Relaxed structures from a DFT study of C on Se's site in ZnSe (F-43m)

They can include metastable forms and reference structures, such as a clean host or a free molecule. Learned potentials proposed many of the starting structures, and made any amorphous part.

A periodic cell (CSe26Zn27, charge -2), relaxed in r2SCAN:
54
Lattice="-8.4998 0 8.4998 0 8.4998 8.4998 -8.4998 8.4998 0" pbc="T T T"
Zn -5.665 2.842 2.832
Zn -8.516 5.714 2.85
Zn -11.29 8.491 2.845
Se -7.054 7.121 4.212
Se -9.882 9.943 4.217
Se -4.246 4.258 4.251
Zn -8.51 8.492 5.624
Zn -8.505 2.846 5.723
Zn -11.329 5.663 5.667
Zn -5.71 5.677 5.666
Zn -14.151 8.491 5.704
Zn -11.333 11.309 5.665
Se -7.034 4.204 7.13
Se -9.905 7.073 7.089
Se -4.244 7.083 7.078
Se -12.779 9.943 7.117
Se -7.082 9.916 7.07
Se -9.917 12.758 7.081
Zn -11.277 2.845 8.492
Zn -8.503 5.615 8.494
Zn -14.147 5.712 8.482
Zn -11.367 8.491 8.486
Zn -5.664 8.507 8.497
Zn -8.498 11.343 8.497
Zn -11.334 14.179 8.542
Zn -16.706 8.799 8.785
Zn -14.445 11.053 8.778
Se -12.785 7.123 9.941
Se -7.08 7.069 9.916
C -15.575 9.936 9.908
Se -9.925 9.917 9.915
Se -4.234 9.914 9.919
Se -12.79 12.707 9.876
Se -7.081 12.764 9.917
Se -9.878 15.619 9.891
Se -9.867 4.203 9.962
Zn -14.459 8.795 11.037
Zn -16.713 11.05 11.048
Zn -11.33 5.677 11.287
Zn -8.497 8.507 11.332
Zn -11.384 11.349 11.343
Zn -14.158 14.12 11.338
Se -12.795 9.876 12.7
Se -15.622 12.706 12.704
Se -12.75 15.573 12.746
Se -9.919 7.085 12.753
Se -7.079 9.916 12.763
Se -9.91 12.732 12.751
Zn -14.155 11.347 14.111
Zn -11.333 8.562 14.165
Zn -16.956 14.179 14.162
Se -9.864 9.872 15.632
Se -12.747 12.732 15.584
Se -15.606 15.622 15.62

A periodic cell (CSe26Zn27, atomic moments summing to 1.4 μB), relaxed in r2SCAN:
54
Lattice="-8.4998 0 8.4998 0 8.4998 8.4998 -8.4998 8.4998 0" pbc="T T T"
Zn -8.495 5.721 2.829
Se -4.25 4.25 4.247
Se -7.046 7.136 4.205
Se -9.897 9.897 4.235
Zn -8.499 2.857 5.672
Zn -2.832 2.854 5.665
Zn -11.332 5.669 5.665
Zn -5.685 5.675 5.667
Zn -8.495 8.485 5.659
Se -7.047 4.176 7.136
Se -9.906 7.058 7.092
Se -4.251 7.072 7.087
Se -12.762 9.895 7.098
Se -7.08 9.912 7.08
Se -9.908 12.749 7.087
Zn -11.32 2.856 8.498
Zn -8.495 5.625 8.503
Zn -14.165 5.721 8.504
Zn -11.339 8.487 8.504
Zn -5.671 8.508 8.505
Zn -8.489 11.338 8.506
Zn -11.33 14.179 8.514
Zn -8.294 0.391 8.683
Zn -14.381 11.024 8.689
Se -7.081 7.065 9.917
C -15.563 9.893 9.933
Se -9.915 9.913 9.915
Se -4.245 9.912 9.917
Se -12.806 12.673 9.881
Se -7.079 12.761 9.916
Se -9.856 15.648 9.879
Se -9.859 4.175 9.952
Se -12.794 7.139 9.953
Zn -14.36 8.858 11.15
Zn -16.798 11.024 11.12
Zn -11.332 5.677 11.314
Zn -8.492 8.508 11.326
Zn -5.671 11.339 11.325
Zn -11.345 11.353 11.332
Zn -14.169 14.125 11.327
Zn -11.322 16.987 11.327
Se -9.909 7.072 12.747
Se -12.751 9.913 12.744
Se -15.615 12.674 12.692
Se -9.907 12.761 12.737
Se -12.755 15.558 12.738
Se -7.078 9.912 12.751
Zn -11.331 8.504 14.166
Zn -14.163 11.354 14.152
Zn -16.98 14.179 14.166
Zn -14.167 16.986 14.17
Se -9.903 9.917 15.59
Se -12.757 12.761 15.591
Se -15.612 15.644 15.637

A periodic cell (CSe26Zn27, charge -1, atomic moments summing to 0.7 μB), relaxed in r2SCAN:
54
Lattice="-8.4998 0 8.4998 0 8.4998 8.4998 -8.4998 8.4998 0" pbc="T T T"
Zn -8.511 5.696 2.84
Zn -11.289 8.504 2.832
Se -7.062 7.101 4.223
Se -9.836 9.952 4.173
Se -4.243 4.238 4.251
Zn -8.501 8.503 5.627
Zn -8.514 2.833 5.704
Zn -11.33 5.668 5.666
Zn -5.679 5.672 5.668
Zn -14.162 8.502 5.704
Zn -11.332 11.313 5.665
Se -7.069 4.216 7.121
Se -9.919 7.096 7.079
Se -4.245 7.078 7.082
Se -7.08 9.914 7.072
Se -9.917 12.737 7.079
Se -12.824 9.949 7.159
Zn -11.289 2.833 8.485
Zn -14.152 5.697 8.489
Zn -8.512 5.659 8.489
Zn -11.372 8.503 8.498
Zn -5.665 8.509 8.498
Zn -8.494 11.333 8.502
Zn -11.334 14.172 8.514
Zn -16.72 8.738 8.749
Zn -14.505 11.171 8.814
Se -9.867 4.208 9.936
Se -12.782 7.111 9.941
Se -7.079 7.078 9.917
C -15.581 9.853 9.915
Se -9.923 9.913 9.917
Se -4.237 9.913 9.917
Se -12.791 12.708 9.9
Se -7.08 12.753 9.915
Se -9.88 15.61 9.889
Zn -16.656 11.172 11.015
Zn -14.442 8.736 11.08
Zn -11.33 5.674 11.312
Zn -8.498 8.508 11.332
Zn -11.371 11.334 11.348
Zn -5.67 11.334 11.327
Zn -14.148 14.16 11.344
Se -9.916 7.079 12.749
Se -12.791 9.869 12.706
Se -15.588 12.717 12.714
Se -7.079 9.912 12.759
Se -9.914 12.738 12.751
Se -12.739 15.596 12.755
Zn -14.143 11.335 14.128
Zn -11.331 8.542 14.165
Zn -16.985 14.173 14.161
Se -9.867 9.867 15.627
Se -12.742 12.738 15.585
Se -15.6 15.601 15.608

A periodic cell (CSe63Zn64, charge -2), relaxed in r2SCAN:
128
Lattice="-11.333 0 11.333 0 11.333 11.333 -11.333 11.333 0" pbc="T T T"
Zn -8.509 5.685 2.825
Zn -11.34 8.556 2.84
Zn -14.11 11.325 2.84
Se -4.245 4.243 4.247
Se -7.086 7.087 4.247
Se -9.889 9.96 4.204
Se -12.706 12.774 4.206
Zn -8.536 8.538 5.628
Zn -11.34 11.325 5.61
Zn -14.129 14.133 5.629
Zn -8.51 2.822 5.685
Zn -11.339 5.668 5.675
Zn -5.672 5.663 5.661
Zn -16.994 11.324 5.672
Se -7.086 4.244 7.088
Se -9.909 7.079 7.083
Se -4.25 7.084 7.083
Se -12.747 9.911 7.081
Se -7.088 9.917 7.077
Se -9.916 12.746 7.061
Se -15.582 12.752 7.083
Se -12.747 15.577 7.078
Zn -8.533 5.629 8.537
Zn -11.339 8.488 8.496
Zn -5.673 8.507 8.505
Zn -14.172 11.324 8.494
Zn -8.51 11.341 8.482
Zn -17.036 14.133 8.536
Zn -11.324 14.156 8.482
Zn -14.162 16.997 8.504
Zn -11.337 2.835 8.563
Zn -19.826 11.325 8.556
Se -12.745 7.07 9.921
Se -7.087 7.075 9.92
Se -15.585 9.911 9.919
Se -9.914 9.91 9.915
Se -4.244 9.917 9.921
Se -12.752 12.748 9.914
Se -7.082 12.741 9.916
Se -15.587 15.578 9.919
Se -9.92 15.58 9.916
Se -12.747 18.42 9.919
Se -9.881 4.199 9.965
Se -18.459 12.774 9.96
Zn -14.104 2.836 11.33
Zn -11.337 5.603 11.33
Zn -16.992 5.668 11.327
Zn -14.17 8.488 11.328
Zn -8.51 8.481 11.343
Zn -19.826 8.556 11.326
Zn -17.056 11.325 11.326
Zn -11.338 11.327 11.328
Zn -5.649 11.341 11.343
Zn -14.185 14.156 11.342
Zn -8.496 14.169 11.328
Zn -11.324 17.018 11.342
Zn -17.037 16.963 11.365
Zn -14.129 19.87 11.367
Zn -22.374 11.627 11.625
Zn -20.123 13.876 11.623
Se -7.082 9.91 12.748
Se -9.916 12.745 12.75
C -21.248 12.753 12.748
Se -18.462 15.534 12.717
Se -12.75 15.58 12.746
Se -15.582 18.412 12.743
Se -12.704 21.292 12.722
Se -12.702 4.199 12.785
Se -15.583 7.078 12.758
Se -9.916 7.056 12.751
Se -12.751 9.91 12.752
Se -18.462 9.96 12.776
Se -15.605 12.746 12.75
Se -4.228 12.746 12.75
Se -7.083 15.58 12.754
Se -9.916 18.434 12.75
Zn -20.127 11.625 13.873
Zn -22.376 13.875 13.875
Zn -14.13 5.628 14.134
Zn -17.038 8.538 14.131
Zn -11.324 8.481 14.157
Zn -14.185 11.341 14.157
Zn -8.496 11.327 14.171
Zn -17.06 14.17 14.171
Zn -11.338 14.169 14.171
Zn -5.649 14.156 14.157
Zn -19.828 16.937 14.171
Zn -14.173 17.002 14.173
Zn -16.996 19.822 14.172
Se -18.465 12.715 15.534
Se -21.282 15.533 15.537
Se -12.746 7.075 15.579
Se -15.59 9.917 15.579
Se -9.919 9.91 15.585
Se -12.75 12.741 15.585
Se -7.081 12.748 15.585
Se -15.585 15.573 15.581
Se -9.912 15.58 15.585
Se -18.419 18.404 15.581
Se -12.747 18.413 15.582
Se -15.58 21.244 15.581
Zn -19.828 14.17 16.939
Zn -14.161 8.507 16.993
Zn -11.323 11.341 17.018
Zn -17.039 11.367 16.961
Zn -14.172 14.167 17.007
Zn -22.634 16.962 16.962
Zn -17.001 16.992 16.998
Zn -19.828 19.822 17.004
Zn -14.165 19.83 16.999
Se -12.746 9.917 18.423
Se -15.583 12.735 18.417
Se -9.916 12.746 18.44
Se -18.418 15.573 18.414
Se -12.745 15.57 18.422
Se -21.257 18.411 18.417
Se -15.581 18.406 18.419
Se -18.418 21.244 18.419
Zn -16.993 14.168 19.827
Zn -19.827 17.002 19.826
Zn -14.163 16.989 19.838
Zn -17.001 19.83 19.834
Zn -14.128 11.366 19.872
Zn -22.632 19.871 19.871
Se -12.699 12.711 21.301
Se -15.578 15.57 21.256
Se -18.418 18.413 21.252
Se -21.276 21.293 21.295

A periodic cell (CSe63Zn64, atomic moments summing to 1.4 μB), relaxed in r2SCAN:
128
Lattice="-11.333 0 11.333 0 11.333 11.333 -11.333 11.333 0" pbc="T T T"
Zn -8.503 5.68 2.829
Zn -11.32 8.564 2.823
Se -4.249 4.238 4.248
Se -7.083 7.087 4.25
Se -9.88 9.996 4.188
Se -12.713 12.728 4.214
Zn -8.513 8.541 5.633
Zn -14.141 14.157 5.641
Zn -11.332 5.681 5.659
Zn -5.669 5.669 5.663
Zn -14.162 8.502 5.661
Zn -11.322 11.32 5.652
Se -7.084 4.238 7.083
Se -9.899 7.077 7.085
Se -4.249 7.077 7.084
Se -12.742 9.908 7.085
Se -7.082 9.913 7.085
Se -15.581 12.746 7.083
Se -9.917 12.745 7.085
Se -12.747 15.571 7.083
Zn -11.333 2.847 8.509
Zn -8.515 5.624 8.535
Zn -14.165 5.666 8.5
Zn -17.004 8.503 8.504
Zn -11.329 8.488 8.506
Zn -5.67 8.498 8.504
Zn -14.162 11.328 8.503
Zn -8.5 11.336 8.497
Zn -17.024 14.158 8.523
Zn -11.326 14.163 8.501
Zn -14.163 17.001 8.503
Se -12.738 7.057 9.928
Se -7.087 7.065 9.922
Se -15.581 9.909 9.925
Se -9.915 9.912 9.916
Se -4.25 9.914 9.918
Se -12.748 12.744 9.918
Se -7.083 12.749 9.915
Se -15.583 15.57 9.92
Se -9.914 15.583 9.917
Se -12.747 18.421 9.918
Se -9.891 4.158 9.984
Se -18.451 12.73 9.952
Zn -14.155 2.846 11.333
Zn -11.327 5.615 11.34
Zn -17.005 5.679 11.335
Zn -14.16 8.488 11.337
Zn -8.504 8.492 11.335
Zn -19.842 8.563 11.346
Zn -17.016 11.319 11.346
Zn -11.332 11.331 11.334
Zn -5.665 11.338 11.333
Zn -14.165 14.162 11.339
Zn -8.498 14.169 11.332
Zn -11.327 17.012 11.336
Zn -14.124 19.882 11.348
Zn -17.04 16.953 11.35
Zn -11.137 0.389 11.516
Zn -20.051 13.845 11.524
Se -9.916 7.065 12.749
Se -7.084 9.912 12.747
Se -15.582 12.746 12.749
Se -9.916 12.748 12.749
Se -4.251 12.746 12.749
Se -18.494 15.481 12.723
Se -12.746 15.584 12.749
Se -7.085 15.584 12.749
Se -15.582 18.413 12.73
Se -9.916 18.427 12.75
Se -12.674 21.342 12.717
Se -12.677 4.154 12.775
Se -15.581 7.078 12.769
Se -12.749 9.912 12.751
Se -18.483 9.998 12.788
C -21.235 12.714 12.767
Zn -20.024 11.694 13.989
Zn -22.466 13.846 13.959
Zn -14.129 5.622 14.15
Zn -17.035 8.543 14.154
Zn -11.33 8.492 14.162
Zn -5.673 8.489 14.161
Zn -14.169 11.337 14.166
Zn -8.502 11.331 14.163
Zn -17.016 14.173 14.166
Zn -11.333 14.17 14.167
Zn -5.668 14.163 14.159
Zn -19.84 16.947 14.157
Zn -14.161 17.012 14.163
Zn -14.152 22.655 14.155
Se -21.272 15.485 15.51
Se -12.744 7.064 15.579
Se -15.581 9.914 15.584
Se -9.918 9.912 15.581
Se -18.431 12.749 15.57
Se -12.75 12.75 15.582
Se -7.085 12.744 15.58
Se -15.58 15.586 15.575
Se -9.916 15.585 15.581
Se -18.428 18.389 15.569
Se -12.735 18.438 15.564
Se -15.584 21.241 15.574
Zn -14.162 8.498 16.996
Zn -8.504 8.489 16.99
Zn -17.014 11.339 16.986
Zn -11.333 11.338 16.999
Zn -5.67 11.329 16.994
Zn -19.831 14.174 16.985
Zn -14.168 14.17 16.999
Zn -8.506 14.163 16.997
Zn -22.649 16.954 16.961
Zn -17.001 16.998 16.997
Se -12.748 9.914 18.416
Se -15.581 12.741 18.417
Se -9.916 12.745 18.414
Se -18.422 15.586 18.42
Se -12.744 15.587 18.41
Se -21.266 18.413 18.416
Se -15.583 18.418 18.416
Se -18.423 21.24 18.413
Zn -14.151 11.338 19.848
Zn -17 14.169 19.831
Zn -19.833 17.013 19.838
Zn -19.841 22.654 19.845
Zn -22.65 19.881 19.872
Se -12.733 12.757 21.265
Se -15.588 15.587 21.254
Se -18.43 18.439 21.266
Se -21.28 21.34 21.321

A periodic cell (CSe63Zn64, charge -1, atomic moments summing to 0.7 μB), relaxed in r2SCAN:
128
Lattice="-11.333 0 11.333 0 11.333 11.333 -11.333 11.333 0" pbc="T T T"
Zn -11.336 8.541 2.834
Zn -14.104 11.336 2.825
Se -12.635 12.788 4.141
Se -4.235 4.236 4.242
Se -7.082 7.073 4.25
Se -9.889 9.944 4.215
Zn -8.51 8.521 5.64
Zn -11.331 11.334 5.614
Zn -14.107 14.135 5.608
Zn -11.337 5.67 5.67
Zn -5.664 5.653 5.666
Zn -14.163 8.505 5.664
Zn -16.995 11.333 5.668
Se -7.089 4.237 7.094
Se -9.911 7.08 7.086
Se -4.25 7.077 7.083
Se -12.746 9.928 7.073
Se -7.085 9.914 7.082
Se -9.913 12.747 7.063
Se -15.583 12.76 7.083
Se -12.743 15.57 7.072
Zn -11.352 2.825 8.543
Zn -8.515 5.64 8.53
Zn -14.166 5.665 8.501
Zn -17.002 8.504 8.503
Zn -11.334 8.506 8.492
Zn -5.669 8.501 8.505
Zn -14.171 11.334 8.498
Zn -8.505 11.34 8.488
Zn -11.322 14.158 8.489
Zn -14.17 16.986 8.499
Zn -19.835 11.333 8.552
Zn -17.06 14.135 8.558
Se -12.757 7.095 9.912
Se -7.088 7.074 9.924
Se -15.601 9.932 9.924
Se -9.915 9.917 9.917
Se -4.245 9.915 9.92
Se -7.081 12.746 9.915
Se -12.751 12.751 9.916
Se -15.597 15.569 9.924
Se -9.917 15.58 9.915
Se -12.752 18.405 9.916
Se -9.917 4.216 9.96
Se -18.53 12.786 10.026
Zn -14.113 2.826 11.322
Zn -16.994 5.668 11.33
Zn -11.351 5.656 11.321
Zn -19.829 8.541 11.332
Zn -14.178 8.508 11.332
Zn -8.506 8.495 11.34
Zn -17.061 11.335 11.341
Zn -11.336 11.335 11.331
Zn -5.654 11.34 11.338
Zn -14.178 14.158 11.344
Zn -8.497 14.168 11.329
Zn -11.326 17.008 11.34
Zn -14.13 19.863 11.349
Zn -17.038 16.965 11.354
Zn -22.379 11.558 11.567
Zn -20.196 14.013 11.643
Se -9.916 7.072 12.75
Se -7.081 9.917 12.749
Se -9.916 12.748 12.75
Se -4.229 12.747 12.747
Se -18.483 15.531 12.737
Se -12.751 15.58 12.749
Se -15.584 18.413 12.742
Se -12.691 21.295 12.714
Se -12.682 4.199 12.764
Se -15.58 7.08 12.758
Se -12.749 9.917 12.751
Se -18.474 9.961 12.785
C -21.249 12.665 12.751
Se -15.603 12.747 12.753
Se -7.082 15.58 12.75
Se -9.916 18.425 12.75
Zn -20.119 11.557 13.933
Zn -22.303 14.014 13.857
Zn -14.128 5.633 14.146
Zn -17.035 8.529 14.15
Zn -11.326 8.495 14.16
Zn -14.178 11.34 14.161
Zn -8.497 11.334 14.168
Zn -17.051 14.159 14.178
Zn -11.336 14.168 14.169
Zn -5.655 14.158 14.155
Zn -19.815 16.99 14.178
Zn -14.172 17.002 14.17
Zn -8.507 17.007 14.159
Zn -16.987 19.841 14.168
Se -18.468 12.705 15.533
Se -21.247 15.55 15.541
Se -12.743 7.074 15.576
Se -15.587 9.915 15.579
Se -9.917 9.917 15.583
Se -12.751 12.745 15.585
Se -7.082 12.751 15.584
Se -15.592 15.575 15.578
Se -9.916 15.58 15.584
Se -18.408 18.429 15.588
Se -12.747 18.42 15.579
Se -15.563 21.265 15.576
Zn -14.164 8.501 16.994
Zn -11.327 11.34 17.011
Zn -17.032 11.352 16.968
Zn -19.812 14.159 16.957
Zn -14.174 14.167 17.004
Zn -8.511 14.158 17.01
Zn -22.65 16.972 16.969
Zn -16.999 16.998 16.999
Zn -19.831 19.839 17.009
Se -12.747 9.914 18.418
Se -15.582 12.735 18.417
Se -9.918 12.747 18.436
Se -18.416 15.577 18.413
Se -12.748 15.577 18.42
Se -21.254 18.412 18.415
Se -15.582 18.418 18.417
Se -18.418 21.261 18.428
Zn -16.991 14.167 19.829
Zn -19.828 17.003 19.83
Zn -14.133 11.352 19.865
Zn -22.656 19.854 19.859
Se -12.695 12.704 21.301
Se -15.573 15.575 21.256
Se -18.418 18.42 21.255
Se -21.276 21.277 21.285

A periodic cell (CSe26Zn27, charge -1, atomic moments summing to 0.7 μB), relaxed in r2SCAN:
54
Lattice="-8.4998 0 8.4998 0 8.4998 8.4998 -8.4998 8.4998 0" pbc="T T T"
Zn -8.506 5.687 2.846
Zn -11.309 8.501 2.835
Se -7.052 7.101 4.213
Se -9.847 9.943 4.174
Se -4.245 4.231 4.251
Zn -8.498 8.496 5.617
Zn -8.508 2.829 5.721
Zn -5.684 5.664 5.666
Zn -14.167 8.509 5.72
Zn -11.339 11.299 5.666
Se -7.055 4.211 7.134
Se -9.925 7.1 7.065
Se -4.246 7.074 7.079
Se -7.079 9.912 7.063
Se -9.914 12.727 7.075
Se -12.82 9.954 7.162
Zn -14.164 5.696 8.487
Zn -8.512 5.667 8.464
Zn -11.377 8.503 8.492
Zn -5.672 8.501 8.492
Zn -8.494 11.323 8.501
Zn -11.334 14.162 8.501
Zn -16.784 8.728 8.795
Zn -14.486 11.188 8.866
Se -9.885 4.221 9.905
Se -12.773 7.096 9.933
Se -7.082 7.074 9.916
C -15.564 9.83 9.906
Se -9.927 9.912 9.919
Se -4.244 9.91 9.908
Se -12.78 12.721 9.916
Se -7.08 12.744 9.915
Se -9.894 15.596 9.901
Zn -16.76 11.18 11.014
Zn -14.406 8.714 11.064
Zn -11.333 5.667 11.316
Zn -8.499 8.507 11.331
Zn -5.673 11.325 11.33
Zn -11.361 11.332 11.357
Zn -14.153 14.165 11.35
Se -9.911 7.072 12.748
Se -12.784 9.861 12.7
Se -15.601 12.702 12.692
Se -7.086 9.91 12.766
Se -9.906 12.733 12.762
Se -12.746 15.601 12.765
Zn -14.152 11.323 14.111
Zn -11.331 8.531 14.163
Zn -16.979 14.167 14.163
Zn -11.338 14.161 14.163
Se -9.871 9.858 15.632
Se -12.76 12.733 15.573
Se -15.611 15.611 15.621
Zn -11.31 11.326 16.964

A periodic cell (CSe26Zn27, net moment 2 μB), relaxed in HSE06:
54
Lattice="-8.4998 0 8.4998 0 8.4998 8.4998 -8.4998 8.4998 0" pbc="T T T"
Zn -8.484 5.743 2.82
Zn -2.833 5.667 2.834
Se -4.25 4.227 4.243
Se -7.033 7.136 4.225
Se -9.877 9.889 4.216
Zn -2.83 2.848 5.665
Zn -11.331 5.673 5.665
Zn -5.656 5.667 5.662
Zn -0.002 5.669 5.673
Zn -8.482 8.475 5.673
Zn -2.828 8.477 5.668
Se -7.063 4.189 7.113
Se -9.908 7.067 7.096
Se -4.253 7.074 7.096
Se -12.783 9.892 7.116
Se -7.074 9.915 7.082
Se -9.908 12.727 7.092
Zn -11.337 2.858 8.485
Zn -8.499 5.624 8.499
Zn -14.174 5.743 8.515
Zn -11.333 8.479 8.518
Zn -5.676 8.503 8.512
Zn -8.479 11.327 8.519
Zn -11.323 14.169 8.499
Zn -8.349 0.325 8.62
Zn -14.348 11.126 8.629
Se -9.866 4.178 9.943
Se -7.082 7.052 9.914
C -15.559 9.816 9.936
Se -9.917 9.915 9.921
Se -4.243 9.918 9.908
Se -12.801 12.671 9.884
Se -7.08 12.775 9.917
Se -9.869 15.656 9.867
Se -12.782 7.144 9.97
Zn -14.307 8.795 11.219
Zn -16.837 11.126 11.183
Zn -8.485 8.504 11.318
Zn -2.835 8.481 11.315
Zn -11.332 11.349 11.342
Zn -5.682 11.328 11.314
Zn -14.166 14.122 11.324
Se -9.901 7.074 12.739
Se -15.599 12.682 12.71
Se -9.903 12.789 12.721
Se -12.757 15.563 12.733
Se -12.74 9.918 12.76
Se -7.088 9.918 12.75
Zn -8.517 11.359 14.149
Zn -5.676 8.48 14.155
Zn -14.147 11.351 14.175
Se -9.917 9.928 15.576
Se -12.766 12.79 15.602
Se -15.622 15.648 15.617

A periodic cell (CSe26Zn27, charge -2), relaxed in HSE06:
54
Lattice="-8.4998 0 8.4998 0 8.4998 8.4998 -8.4998 8.4998 0" pbc="T T T"
Zn -5.665 2.843 2.833
Zn -8.513 5.714 2.846
Zn -11.289 8.492 2.846
Se -7.055 7.117 4.216
Se -9.884 9.944 4.22
Se -4.245 4.256 4.252
Zn -8.511 8.492 5.624
Zn -8.503 2.844 5.72
Zn -11.331 5.664 5.667
Zn -5.703 5.678 5.665
Zn -14.15 8.492 5.709
Zn -11.331 11.312 5.663
Se -7.035 4.21 7.121
Se -9.907 7.072 7.09
Se -4.244 7.084 7.078
Se -12.773 9.945 7.11
Se -7.083 9.915 7.071
Se -9.916 12.756 7.08
Zn -11.279 2.845 8.494
Zn -8.501 5.616 8.495
Zn -14.149 5.715 8.483
Zn -11.372 8.492 8.485
Zn -5.664 8.506 8.496
Zn -8.499 11.343 8.496
Zn -11.332 14.179 8.535
Zn -16.707 8.798 8.785
Zn -14.447 11.054 8.782
Se -12.776 7.113 9.942
Se -7.079 7.072 9.918
C -15.579 9.934 9.912
Se -9.924 9.915 9.912
Se -4.237 9.913 9.92
Se -12.781 12.713 9.875
Se -7.08 12.761 9.915
Se -9.882 15.616 9.89
Se -9.876 4.211 9.96
Zn -14.456 8.795 11.037
Zn -16.714 11.055 11.047
Zn -11.33 5.678 11.295
Zn -8.499 8.508 11.333
Zn -11.382 11.346 11.34
Zn -14.159 14.118 11.338
Se -12.788 9.876 12.708
Se -15.622 12.713 12.713
Se -12.752 15.573 12.746
Se -9.917 7.084 12.752
Se -7.075 9.912 12.761
Se -9.91 12.734 12.751
Zn -14.156 11.347 14.112
Zn -11.332 8.554 14.164
Zn -16.963 14.178 14.163
Se -9.872 9.873 15.626
Se -12.747 12.734 15.586
Se -15.607 15.613 15.613

A periodic cell (CSe26Zn27, charge -1, net moment 1 μB), relaxed in HSE06:
54
Lattice="-8.4998 0 8.4998 0 8.4998 8.4998 -8.4998 8.4998 0" pbc="T T T"
Zn -8.511 5.694 2.84
Zn -11.28 8.508 2.827
Se -7.062 7.101 4.224
Se -9.821 9.96 4.161
Se -4.239 4.235 4.254
Zn -8.499 8.507 5.627
Zn -8.522 2.834 5.708
Zn -11.33 5.668 5.666
Zn -5.677 5.67 5.668
Zn -14.162 8.506 5.71
Zn -11.33 11.302 5.666
Se -7.073 4.224 7.123
Se -9.928 7.106 7.075
Se -4.242 7.075 7.082
Se -7.07 9.919 7.067
Se -9.919 12.737 7.079
Se -12.837 9.963 7.171
Zn -11.276 2.829 8.477
Zn -14.152 5.696 8.487
Zn -8.518 5.673 8.482
Zn -11.378 8.508 8.501
Zn -5.661 8.509 8.498
Zn -8.493 11.33 8.502
Zn -11.333 14.169 8.518
Zn -16.723 8.72 8.742
Zn -14.51 11.199 8.817
Se -9.861 4.213 9.931
Se -12.781 7.107 9.943
Se -7.075 7.075 9.918
C -15.578 9.831 9.916
Se -9.929 9.919 9.924
Se -4.229 9.92 9.911
Se -12.797 12.715 9.904
Se -7.078 12.752 9.915
Se -9.874 15.609 9.886
Zn -16.653 11.198 11.022
Zn -14.429 8.716 11.097
Zn -11.325 5.67 11.315
Zn -8.496 8.508 11.333
Zn -5.669 11.329 11.329
Zn -11.377 11.336 11.355
Zn -14.136 14.174 11.355
Se -12.791 9.861 12.708
Se -15.58 12.722 12.712
Se -9.913 7.078 12.755
Se -7.085 9.916 12.769
Se -9.914 12.739 12.751
Se -12.727 15.613 12.76
Zn -14.133 11.337 14.128
Zn -11.329 8.535 14.167
Zn -16.983 14.168 14.163
Se -9.86 9.854 15.627
Se -12.736 12.739 15.591
Se -15.603 15.603 15.609

A periodic cell (CSe26Zn27, net moment 2 μB), relaxed in DD-RSH-CAM:
54
Lattice="-8.4998 0 8.4998 0 8.4998 8.4998 -8.4998 8.4998 0" pbc="T T T"
Zn -8.487 5.735 2.82
Se -4.244 4.233 4.248
Se -7.037 7.128 4.221
Se -9.878 9.887 4.22
Zn -11.333 5.678 5.663
Zn -5.668 5.662 5.664
Zn -8.48 8.477 5.671
Zn -2.826 8.477 5.669
Zn -11.329 11.324 5.667
Se -7.077 4.195 7.109
Se -9.912 7.073 7.096
Se -4.25 7.063 7.094
Se -12.782 9.89 7.112
Se -7.075 9.915 7.085
Se -9.91 12.735 7.088
Zn -11.336 2.852 8.485
Zn -8.502 5.642 8.5
Zn -14.171 5.736 8.515
Zn -11.342 8.482 8.523
Zn -5.668 8.5 8.504
Zn -8.483 11.334 8.515
Zn -11.324 14.165 8.514
Zn -8.356 0.309 8.601
Zn -14.329 11.153 8.597
Se -9.865 4.181 9.937
Se -7.082 7.066 9.914
C -15.555 9.812 9.94
Se -9.916 9.916 9.921
Se -4.245 9.918 9.91
Se -12.805 12.673 9.887
Se -7.08 12.773 9.916
Se -9.856 15.654 9.863
Se -12.791 7.14 9.974
Zn -14.298 8.773 11.239
Zn -16.86 11.156 11.212
Zn -11.331 5.662 11.321
Zn -8.493 8.501 11.325
Zn -2.824 8.485 11.308
Zn -11.336 11.344 11.341
Zn -5.676 11.337 11.317
Zn -14.165 14.136 11.323
Se -9.904 7.063 12.744
Se -7.086 9.918 12.745
Se -15.588 12.685 12.713
Se -9.912 12.787 12.721
Se -12.754 15.571 12.729
Se -12.736 9.917 12.766
Zn -8.522 11.355 14.141
Zn -5.679 8.481 14.157
Zn -14.143 11.346 14.18
Zn -16.987 14.165 14.172
Se -9.919 9.928 15.571
Se -12.759 12.787 15.6
Se -15.619 15.643 15.625

A periodic cell (CSe26Zn27, charge -2), relaxed in DD-RSH-CAM:
54
Lattice="-8.4998 0 8.4998 0 8.4998 8.4998 -8.4998 8.4998 0" pbc="T T T"
Zn -5.664 2.843 2.833
Zn -8.511 5.717 2.845
Zn -11.285 8.493 2.845
Se -7.046 7.119 4.214
Se -9.883 9.953 4.218
Se -4.245 4.258 4.252
Zn -8.51 8.493 5.62
Zn -8.502 2.842 5.724
Zn -11.331 5.664 5.667
Zn -5.7 5.678 5.665
Zn -14.151 8.493 5.713
Zn -11.331 11.315 5.664
Se -7.027 4.21 7.122
Se -9.905 7.074 7.092
Se -4.243 7.084 7.077
Se -7.083 9.916 7.07
Se -12.774 9.955 7.112
Se -9.917 12.757 7.08
Zn -11.274 2.843 8.495
Zn -8.5 5.611 8.497
Zn -14.151 5.718 8.485
Zn -11.376 8.493 8.487
Zn -5.664 8.506 8.496
Zn -8.499 11.343 8.496
Zn -11.332 14.178 8.532
Zn -16.708 8.793 8.784
Zn -14.444 11.054 8.78
Se -7.08 7.071 9.918
C -15.579 9.932 9.912
Se -9.925 9.916 9.912
Se -4.236 9.914 9.92
Se -12.782 12.712 9.866
Se -7.08 12.763 9.915
Se -9.88 15.618 9.881
Se -9.876 4.21 9.969
Se -12.778 7.116 9.95
Zn -14.454 8.791 11.039
Zn -16.715 11.055 11.049
Zn -11.33 5.677 11.298
Zn -8.499 8.507 11.334
Zn -11.386 11.344 11.339
Zn -14.16 14.113 11.336
Se -12.79 9.869 12.706
Se -15.631 12.712 12.712
Se -9.909 12.733 12.749
Se -12.754 15.576 12.744
Se -9.918 7.084 12.753
Se -7.075 9.914 12.762
Zn -14.158 11.345 14.108
Zn -11.332 8.55 14.164
Zn -16.966 14.177 14.163
Se -9.871 9.866 15.627
Se -12.749 12.733 15.588
Se -15.616 15.615 15.614
